Tetragonal Ta8MnFeP2 from first principles

Ta8MnFeP2 was modelled from Ta4FeP (P4/mcc) by making a 1 + 1 superlattice of Fe and Mn (001) planes.

How was it computed?
PBEsol: plane-wave DFT (GPAW), gave the structure
MACE-MPA-0: machine-learned potential, relaxed for itself
r2SCAN: meta-GGA DFT (VASP), at the PBEsol geometry

Computing times, on virtual CPUs of a shared Intel Xeon server
Method | k-points | One run
PBEsol (GPAW) | 7×6×6 | 3.3 min on 8 CPUs
r2SCAN (VASP) | 7×6×6 | not given
MS0 (VASP) | 7×6×6 | not given
MACE-MPA-0 | n/a | under 1 s on 1 CPU
PBEsol+DMFT (w2dynamics) | 8×6×6 | not given
One run is the wall time to compute the 12-atom cell from scratch, at fixed geometry with those k-points, plus any analysis of its bands, orbitals and charges, which differs between methods. DMFT's k-points and times are for primitive cells, which can have fewer atoms, and one run covers its bands and all the iterations of its loop.

The formation energy's elemental references include antiferromagnetic fcc Mn and orthorhombic P. The density of states is a broadened average over interpolated bands, and can be 20% or more from the value at the Fermi level itself. The spins were started parallel, and another order may lie lower.

Where are the atoms?
{"space_group": "P422 (No. 89)", "abc_angstrom": [6.083, 6.083, 5.016], "angles": [90, 90, 90], "sites": [["P", "1c", 0.5, 0.5, 0], ["P", "1d", 0.5, 0.5, 0.5], ["Mn", "1a", 0, 0, 0], ["Fe", "1b", 0, 0, 0.5], ["Ta", "8p", 0.3325, 0.1586, 0.25]]}

What does the calculation predict?
Property | PBEsol | MACE-MPA-0 | r2SCAN
Formation energy (eV/atom) | −0.433 | −0.411 | n/a
Spin moment per atom (μB) | 0.08 | n/a | 0.19
Volume per atom (Å³) | 15.46 | 15.76 | n/a
Bulk modulus (GPa) | n/a | 269 | n/a
Density of states within 0.4 eV of E_F (states/eV per atom) | 0.88 | n/a | 0.72

It has no band gap in PBEsol. The hybrid HSE06 in the program VASP has no result, as it failed a test of convergence. Dynamical mean-field theory (PBEsol+DMFT in w2dynamics; U = 6.6 eV and J = 0.82 eV on Fe d; U = 6 eV and J = 0.76 eV on Mn d; a static U of 2 eV on P p) describes the paramagnet at 600 K. Such results depend on U and J, and some true Mott insulators stay metals. The paramagnet is a Fermi liquid. It has a mass enhancement of 1.2 and no large unscreened d moment.

What is known of its stability?
At 0 K, MACE-MPA-0 finds no imaginary vibration in a supercell of 24 atoms.